Relaxed structures: HfTiIr2Si4

One point defect at a time was put into HfTiIr2Si4: Si vacancy (site 3 of 4); Si vacancy (site 4 of 4); Hf vacancy. The perfect cell has 32 atoms. Its lattice was held, and the atoms relaxed.

HfTiIr2Si4 (Pm), relaxed in r2SCAN:
{"group": "Pm", "cell": {"a": 4.681, "b": 3.878, "c": 6.483, "beta": 90.77}, "sites": [["Hf", "1a", 0.8537, 0, 0.8123], ["Ir", "1b", 0.099, 0.5, 0.1838], ["Ir", "1b", 0.4007, 0.5, 0.6843], ["Si", "1a", 0.1706, 0, 0.4487], ["Si", "1a", 0.3348, 0, 0.9704], ["Si", "1b", 0.6162, 0.5, 0.0487], ["Si", "1b", 0.8795, 0.5, 0.5302], ["Ti", "1a", 0.6456, 0, 0.3216]]}

HfTiIr2Si4 (Pm), relaxed in r2SCAN+D3(BJ)-ATM:
{"group": "Pm", "cell": {"a": 4.674, "b": 3.862, "c": 6.456, "beta": 90.78}, "sites": [["Hf", "1a", 0.854, 0, 0.8128], ["Ir", "1b", 0.1005, 0.5, 0.1836], ["Ir", "1b", 0.3989, 0.5, 0.6838], ["Si", "1a", 0.1705, 0, 0.4491], ["Si", "1a", 0.3354, 0, 0.9699], ["Si", "1b", 0.6171, 0.5, 0.049], ["Si", "1b", 0.8782, 0.5, 0.5301], ["Ti", "1a", 0.6455, 0, 0.3216]]}

A neutral Si vacancy (site 3 of 4) in HfTiIr2Si4 (Pm), 32-atom cell, relaxed in r2SCAN:
31
Lattice="-4.6382 0 -6.4509 4.7237 0 -6.5152 -4.681 -7.7566 0.0321" pbc="T T T"
Ir -4.131 -5.887 -11.753
Ti -1.582 -3.744 -10.921
Si -3.836 -3.962 -10.046
Si 0.899 0 -9.988
Si -0.511 -1.863 -9.473
Si -5.192 -5.893 -9.441
Ir 1.934 -1.993 -8.678
Ir -2.747 -5.763 -8.646
Ir -2.66 -1.797 -8.448
Hf -0.676 -3.917 -7.663
Hf -5.357 -3.84 -7.631
Hf -0.047 0 -7.367
Si -2.956 0 -6.758
Si -3.118 -3.862 -6.593
Si 1.563 -3.894 -6.625
Si -2.033 -6.009 -6.28
Si 2.648 -1.747 -6.312
Si -6.442 -5.809 -6.108
Si -1.762 -1.948 -6.14
Ir -4.173 -1.869 -5.27
Ir -4.247 -5.761 -5.217
Ir 0.434 -1.995 -5.249
Ti 3.043 0 -4.489
Ti -1.625 -4.012 -4.438
Ti -1.635 0 -4.426
Si -3.878 -3.795 -3.563
Si 0.804 0 -3.615
Si -5.187 -5.783 -3.002
Si -0.506 -1.973 -3.034
Ir -2.702 -5.96 -1.965
Hf -0.737 0 -1.236

A neutral Si vacancy (site 3 of 4) in HfTiIr2Si4 (Pm), 32-atom cell, relaxed in PBEsol:
31
Lattice="-4.6367 0 -6.3677 4.738 0 -6.4426 -4.6873 -7.7302 0.0374" pbc="T T T"
Ir -4.113 -5.859 -11.61
Ti -1.564 -3.732 -10.794
Si -3.817 -3.921 -9.897
Si 0.9 0 -9.89
Si -0.514 -1.867 -9.352
Si -5.201 -5.863 -9.315
Ir 1.923 -1.978 -8.58
Ir -2.765 -5.753 -8.542
Ir -2.685 -1.819 -8.36
Hf -0.667 -3.917 -7.556
Hf -5.354 -3.813 -7.519
Hf -0.029 0 -7.273
Si -2.949 0 -6.68
Si 1.588 -3.871 -6.575
Si -3.1 -3.859 -6.538
Si -2.007 -5.999 -6.191
Si 2.68 -1.731 -6.228
Si -1.743 -1.944 -6.062
Si -6.43 -5.786 -6.024
Ir 0.465 -1.988 -5.186
Ir -4.164 -1.871 -5.205
Ir -4.223 -5.742 -5.149
Ti -1.614 -3.998 -4.388
Ti -1.63 0 -4.374
Ti 3.052 0 -4.417
Si 0.805 0 -3.573
Si -3.868 -3.809 -3.491
Si -5.229 -5.771 -2.963
Si -0.542 -1.959 -3
Ir -2.736 -5.912 -1.955
Hf -0.722 0 -1.21

A neutral Si vacancy (site 4 of 4) in HfTiIr2Si4 (Pm), 32-atom cell, relaxed in r2SCAN:
31
Lattice="-4.6382 0 -6.4509 4.7237 0 -6.5152 -4.681 -7.7566 0.0321" pbc="T T T"
Ir -4.211 -5.817 -11.692
Ti -1.522 -4.089 -10.886
Si -3.859 -3.691 -10.301
Si 0.822 -0.188 -10.333
Si -0.597 -2.036 -9.584
Si -4.942 -5.817 -9.446
Ir 1.885 -1.779 -8.664
Ir -2.796 -2.1 -8.632
Ir -2.622 -5.817 -8.269
Hf -5.32 -3.79 -7.797
Hf -0.639 -0.088 -7.829
Hf -0.456 -3.689 -7.431
Si -3.076 -7.723 -6.645
Si -7.488 -7.04 -6.623
Si -3.076 -3.912 -6.645
Si 2.502 -2.196 -6.301
Si -2.179 -1.682 -6.269
Si -1.732 -5.817 -6.056
Ir 0.204 -1.742 -5.374
Ir -4.477 -2.137 -5.342
Ir -3.836 -5.817 -4.875
Ti 3.014 -0.11 -4.47
Ti -6.245 -7.546 -4.371
Ti -1.667 -3.768 -4.438
Si -3.81 -3.832 -3.37
Si 0.871 -0.046 -3.402
Si -0.64 -1.842 -3.101
Si -5.225 -5.817 -2.786
Ir -2.685 -5.817 -2.296
Hf -0.498 -0.189 -0.948
Si -2.85 -4.595 -0.172

A neutral Si vacancy (site 4 of 4) in HfTiIr2Si4 (Pm), 32-atom cell, relaxed in PBEsol:
31
Lattice="-4.6367 0 -6.3677 4.738 0 -6.4426 -4.6873 -7.7302 0.0374" pbc="T T T"
Ir -4.255 -5.798 -11.545
Ti -1.559 -3.99 -10.784
Si 0.874 -0.047 -9.981
Si -3.814 -3.818 -9.944
Si -0.566 -1.956 -9.421
Si -5.13 -5.798 -9.334
Ir -2.778 -1.994 -8.47
Ir 1.909 -1.871 -8.507
Ir -2.698 -5.798 -8.342
Hf -5.308 -7.723 -7.568
Hf -5.308 -3.872 -7.568
Hf -0.492 -3.763 -7.46
Si 1.808 -4.515 -6.606
Si -3.035 -3.858 -6.598
Si 1.653 -0.007 -6.636
Si -7.567 -7.08 -6.531
Si 2.713 -2.113 -6.165
Si -1.758 -5.798 -6.073
Si -1.974 -1.752 -6.127
Ir -4.306 -2.004 -5.205
Ir 0.382 -1.861 -5.243
Ir -3.921 -5.798 -4.966
Ti -1.634 -3.792 -4.39
Ti 3.054 -0.073 -4.427
Ti -6.297 -7.605 -4.341
Si 0.837 -0.057 -3.477
Si -3.851 -3.808 -3.439
Si -0.617 -1.91 -3.015
Si -5.274 -5.798 -2.884
Ir -2.811 -5.798 -2.267
Hf -0.543 -0.102 -1.055

A neutral Hf vacancy in HfTiIr2Si4 (Pm), 32-atom cell, relaxed in r2SCAN:
31
Lattice="-4.6382 0 -6.4509 4.7237 0 -6.5152 -4.681 -7.7566 0.0321" pbc="T T T"
Ir -4.124 -5.849 -11.728
Ti -1.566 -3.87 -10.885
Si -3.825 -3.808 -10.014
Si 0.871 0 -10.027
Si -5.188 -5.829 -9.492
Si -0.507 -1.928 -9.524
Ir -2.702 -5.781 -8.5
Ir 1.979 -1.976 -8.533
Ir -2.774 -1.859 -8.505
Hf -0.641 -3.821 -7.677
Hf -0.595 0 -7.656
Hf -5.322 -3.936 -7.645
Si 1.826 0 -6.945
Si -3.304 0 -6.834
Si -3.082 -3.922 -6.581
Si 1.599 -3.835 -6.613
Si 2.997 -1.888 -6.254
Si -1.684 -5.869 -6.222
Si -1.806 -1.892 -6.152
Si -6.487 -5.864 -6.12
Ir -4.209 -5.804 -5.253
Ir 0.472 -1.953 -5.285
Ir -4.167 -1.908 -5.245
Ti 3.027 0 -4.497
Ti -1.609 -3.887 -4.402
Ti -1.642 0 -4.416
Si -3.868 -3.948 -3.531
Si 0.798 0 -3.496
Si -5.227 -5.904 -2.892
Si -0.546 -1.853 -2.925
Ir -2.817 -5.897 -2.022

A neutral Hf vacancy in HfTiIr2Si4 (Pm), 32-atom cell, relaxed in PBEsol:
31
Lattice="-4.6367 0 -6.3677 4.738 0 -6.4426 -4.6873 -7.7302 0.0374" pbc="T T T"
Ir -4.091 -5.822 -11.58
Ti -1.547 -3.867 -10.758
Si -3.814 -3.796 -9.888
Si 0.88 0 -9.901
Si -5.213 -5.807 -9.373
Si -0.525 -1.924 -9.411
Ir -2.725 -5.763 -8.409
Ir 1.962 -1.967 -8.446
Ir -2.789 -1.863 -8.4
Hf -0.63 -3.804 -7.574
Hf -0.598 0 -7.56
Hf -5.318 -3.926 -7.536
Si -3.328 0 -6.754
Si 1.821 0 -6.846
Si 1.622 -3.821 -6.558
Si -3.065 -3.909 -6.521
Si 3.035 -1.878 -6.185
Si -1.652 -5.852 -6.147
Si -1.781 -1.882 -6.067
Si -6.469 -5.849 -6.029
Ir -4.173 -5.801 -5.186
Ir -4.141 -1.908 -5.175
Ir 0.514 -1.929 -5.223
Ti -1.598 -3.864 -4.353
Ti -1.639 0 -4.358
Ti 3.036 0 -4.438
Si -3.865 -3.935 -3.483
Si 0.798 0 -3.457
Si -0.563 -1.843 -2.877
Si -5.251 -5.887 -2.84
Ir -2.839 -5.867 -1.994

A neutral Hf vacancy in HfTiIr2Si4 (Pm), 32-atom cell, relaxed in r2SCAN+D3(BJ)-ATM:
31
Lattice="-4.6302 0 -6.4237 4.7167 0 -6.4885 -4.6735 -7.7231 0.0324" pbc="T T T"
Ir -4.111 -5.821 -11.681
Ti -1.563 -3.858 -10.839
Si -3.819 -3.791 -9.974
Si 0.87 0 -9.981
Si -5.184 -5.802 -9.453
Si -0.511 -1.922 -9.486
Ir -2.706 -5.759 -8.467
Ir 1.967 -1.964 -8.499
Ir -2.776 -1.857 -8.472
Hf -5.309 -3.919 -7.61
Hf -0.635 -3.804 -7.643
Hf -0.597 0 -7.626
Si 1.815 0 -6.902
Si -3.303 0 -6.805
Si -3.07 -3.904 -6.56
Si 1.604 -3.819 -6.592
Si -1.674 -5.844 -6.196
Si 2.999 -1.879 -6.228
Si -6.471 -5.841 -6.093
Si -1.797 -1.882 -6.125
Ir 0.483 -1.936 -5.267
Ir -4.19 -5.787 -5.235
Ir -4.154 -1.903 -5.225
Ti 3.022 0 -4.471
Ti -1.606 -3.865 -4.383
Ti -1.64 0 -4.394
Si -3.862 -3.932 -3.518
Si 0.795 0 -3.479
Si -5.225 -5.879 -2.878
Si -0.552 -1.844 -2.911
Ir -2.82 -5.866 -2.016
